Relaxed structures: GeSiCSn

One point defect at a time was put into GeSiCSn: Sn-on-Si antisite; Ge interstitial. The perfect cell has 28 atoms. Its lattice was held, and the atoms relaxed.

A neutral Sn-on-Si antisite in GeSiCSn (R3m), 28-atom cell, relaxed in PBEsol (VASP):
{"group": "R3", "cell": {"a": 9.855, "c": 18.359}, "sites": [["C", "3a", 0, 0, 0.4831], ["C", "9b", 0.0484, 0.8097, 0.1414], ["C", "9b", 0.1441, 0.4287, 0.4731], ["Ge", "3a", 0, 0, 0.9892], ["Ge", "9b", 0.0432, 0.8063, 0.6557], ["Ge", "9b", 0.1257, 0.4049, 0.9844], ["Si", "9b", 0.0427, 0.808, 0.0388], ["Si", "9b", 0.1431, 0.4328, 0.3707], ["Sn", "3a", 0, 0, 0.3648], ["Sn", "3a", 0, 0, 0.8458], ["Sn", "9b", 0.0482, 0.8092, 0.5141], ["Sn", "9b", 0.1414, 0.4263, 0.8441]]}

A neutral Ge interstitial in GeSiCSn (R3m), 28-atom cell, relaxed in PBEsol (VASP):
29
Lattice="-3.725 -4.3012 -6.1197 5.5874 -1.0753 -6.1197 1.8625 -5.3765 6.1197" pbc="T T T"
Ge 1.846 -5.285 -9.81
C 0.065 -6.44 -7.113
C 2.025 -3.121 -7.091
C 3.666 -6.608 -7.02
Sn 3.648 -4.489 -6.382
Sn 0.338 -4.304 -6.416
Sn 1.804 -7.602 -6.325
Ge -2.264 -4.354 -5.697
Ge -0.037 -4.383 -3.802
Ge 3.615 -4.259 -3.813
Ge 1.8 -7.501 -3.694
Si 5.437 -5.324 -2.876
Si -0.061 -2.258 -2.883
Si 3.705 -2.131 -2.873
Si 3.73 -8.503 -2.838
Si -1.924 -5.406 -2.772
Si 1.826 -5.332 -2.784
Si -0.008 -8.555 -2.64
C 5.203 -5.329 -1.014
C -0.188 -2.477 -1.033
C 1.802 -5.222 -0.916
C 0.406 -8.381 -0.811
Sn 6.706 -6.815 -0.567
Sn 3.507 -6.398 -0.151
Sn 0.046 -6.325 -0.203
Sn 1.836 -3.056 -0.188
Ge 0.008 -6.403 2.374
Ge 3.653 -6.399 2.507
Ge 1.822 -3.258 2.469
